Relaxed structures: Ni3Cu3S8

In Ni3Cu3S8, one Cu atom in 6 (6-fold site) was replaced by Li or Au. All runs used one cell of 28 atoms, in which the atoms and the lattice relaxed.

Ni3Cu3S8 (R-3m), relaxed in r2SCAN+SOC:
{"group": "R-3m", "cell": {"a": 6.776, "c": 16.582}, "sites": [["Cu", "3a", 0, 0, 0], ["Cu", "6c", 0, 0, 0.3768], ["Ni", "9d", 0, 0.5, 0.5], ["S", "6c", 0, 0, 0.2394], ["S", "18h", 0.0246, 0.5123, 0.7566]]}

Ni3Cu3S8 (R-3m), relaxed in HSEsol:
{"group": "R-3m", "cell": {"a": 6.706, "c": 16.394}, "sites": [["Cu", "3a", 0, 0, 0], ["Cu", "6c", 0, 0, 0.3781], ["Ni", "9d", 0, 0.5, 0.5], ["S", "6c", 0, 0, 0.2378], ["S", "18h", 0.0261, 0.5131, 0.7579]]}

Ni3Cu3S8 (R-3m), relaxed in HSE06:
{"group": "R-3m", "cell": {"a": 6.782, "c": 16.601}, "sites": [["Cu", "3a", 0, 0, 0], ["Cu", "6c", 0, 0, 0.3788], ["Ni", "9d", 0, 0.5, 0.5], ["S", "6c", 0, 0, 0.2376], ["S", "18h", 0.027, 0.5135, 0.7583]]}

Li substituting for Cu (6-fold site) in Ni3Cu3S8 (R-3m), 1 in 6, relaxed in r2SCAN:
{"group": "R-3m", "cell": {"a": 6.806, "c": 32.818}, "sites": [["Cu", "3b", 0, 0, 0.5], ["Cu", "6c", 0, 0, 0.1887], ["Cu", "6c", 0, 0, 0.3092], ["Li", "3a", 0, 0, 0], ["Ni", "18h", 0.0008, 0.5004, 0.7496], ["S", "6c", 0, 0, 0.1187], ["S", "6c", 0, 0, 0.3791], ["S", "18h", 0.0225, 0.5112, 0.6211], ["S", "18h", 0.0259, 0.5129, 0.1218]]}

Li substituting for Cu (6-fold site) in Ni3Cu3S8 (R-3m), 1 in 6, relaxed in PBEsol:
{"group": "R-3m", "cell": {"a": 6.763, "c": 32.225}, "sites": [["Cu", "3b", 0, 0, 0.5], ["Cu", "6c", 0, 0, 0.1888], ["Cu", "6c", 0, 0, 0.3089], ["Li", "3a", 0, 0, 0], ["Ni", "18h", 0.0005, 0.5002, 0.7493], ["S", "6c", 0, 0, 0.1184], ["S", "6c", 0, 0, 0.3791], ["S", "18h", 0.0231, 0.5116, 0.6216], ["S", "18h", 0.026, 0.513, 0.1215]]}

Li substituting for Cu (6-fold site) in Ni3Cu3S8 (R-3m), 1 in 6, relaxed in r2SCAN+SOC:
{"group": "R-3m", "cell": {"a": 6.806, "c": 32.83}, "sites": [["Cu", "3b", 0, 0, 0.5], ["Cu", "6c", 0, 0, 0.1887], ["Cu", "6c", 0, 0, 0.3092], ["Li", "3a", 0, 0, 0], ["Ni", "18h", 0.0007, 0.5004, 0.7496], ["S", "6c", 0, 0, 0.1187], ["S", "6c", 0, 0, 0.3791], ["S", "18h", 0.0224, 0.5112, 0.6211], ["S", "18h", 0.0258, 0.5129, 0.1218]]}

Li substituting for Cu (6-fold site) in Ni3Cu3S8 (R-3m), 1 in 6, relaxed in HSEsol:
{"group": "R-3m", "cell": {"a": 6.729, "c": 32.514}, "sites": [["Cu", "3b", 0, 0, 0.5], ["Cu", "6c", 0, 0, 0.189], ["Cu", "6c", 0, 0, 0.3076], ["Li", "3a", 0, 0, 0], ["Ni", "18h", 0.0008, 0.5004, 0.7494], ["S", "6c", 0, 0, 0.1171], ["S", "6c", 0, 0, 0.38], ["S", "18h", 0.0264, 0.5132, 0.6211], ["S", "18h", 0.0281, 0.514, 0.1215]]}

Au substituting for Cu (6-fold site) in Ni3Cu3S8 (R-3m), 1 in 6, relaxed in r2SCAN:
{"group": "R-3m", "cell": {"a": 6.793, "c": 33.639}, "sites": [["Au", "3a", 0, 0, 0], ["Cu", "3b", 0, 0, 0.5], ["Cu", "6c", 0, 0, 0.1882], ["Cu", "6c", 0, 0, 0.3136], ["Ni", "18h", 0.0022, 0.5011, 0.2488], ["S", "6c", 0, 0, 0.1205], ["S", "6c", 0, 0, 0.381], ["S", "18h", 0.0168, 0.5084, 0.6193], ["S", "18h", 0.0249, 0.5124, 0.1223]]}

Au substituting for Cu (6-fold site) in Ni3Cu3S8 (R-3m), 1 in 6, relaxed in PBEsol:
{"group": "R-3m", "cell": {"a": 6.73, "c": 33.302}, "sites": [["Au", "3a", 0, 0, 0], ["Cu", "3b", 0, 0, 0.5], ["Cu", "6c", 0, 0, 0.1879], ["Cu", "6c", 0, 0, 0.3137], ["Ni", "18h", 0.0023, 0.5011, 0.2488], ["S", "6c", 0, 0, 0.1201], ["S", "6c", 0, 0, 0.3812], ["S", "18h", 0.0167, 0.5083, 0.6189], ["S", "18h", 0.0257, 0.5128, 0.1224]]}

Au substituting for Cu (6-fold site) in Ni3Cu3S8 (R-3m), 1 in 6, relaxed in r2SCAN+SOC:
{"group": "R-3m", "cell": {"a": 6.794, "c": 33.624}, "sites": [["Au", "3a", 0, 0, 0], ["Cu", "3b", 0, 0, 0.5], ["Cu", "6c", 0, 0, 0.1883], ["Cu", "6c", 0, 0, 0.3136], ["Ni", "18h", 0.0022, 0.5011, 0.2489], ["S", "6c", 0, 0, 0.1205], ["S", "6c", 0, 0, 0.381], ["S", "18h", 0.0172, 0.5086, 0.6194], ["S", "18h", 0.0248, 0.5124, 0.1223]]}

Au substituting for Cu (6-fold site) in Ni3Cu3S8 (R-3m), 1 in 6, relaxed in HSEsol:
{"group": "R-3m", "cell": {"a": 6.718, "c": 33.276}, "sites": [["Au", "3a", 0, 0, 0], ["Cu", "3b", 0, 0, 0.5], ["Cu", "6c", 0, 0, 0.1893], ["Cu", "6c", 0, 0, 0.3137], ["Ni", "18h", 0.0018, 0.5009, 0.2489], ["S", "6c", 0, 0, 0.1203], ["S", "6c", 0, 0, 0.3818], ["S", "18h", 0.0194, 0.5097, 0.6189], ["S", "18h", 0.0262, 0.5131, 0.1214]]}

Au substituting for Cu (6-fold site) in Ni3Cu3S8 (R-3m), 1 in 6, relaxed in HSE06:
{"group": "R-3m", "cell": {"a": 6.796, "c": 33.677}, "sites": [["Au", "3a", 0, 0, 0], ["Cu", "3b", 0, 0, 0.5], ["Cu", "6c", 0, 0, 0.1897], ["Cu", "6c", 0, 0, 0.3135], ["Ni", "18h", 0.002, 0.501, 0.249], ["S", "6c", 0, 0, 0.1202], ["S", "6c", 0, 0, 0.382], ["S", "18h", 0.021, 0.5105, 0.619], ["S", "18h", 0.0269, 0.5134, 0.1211]]}
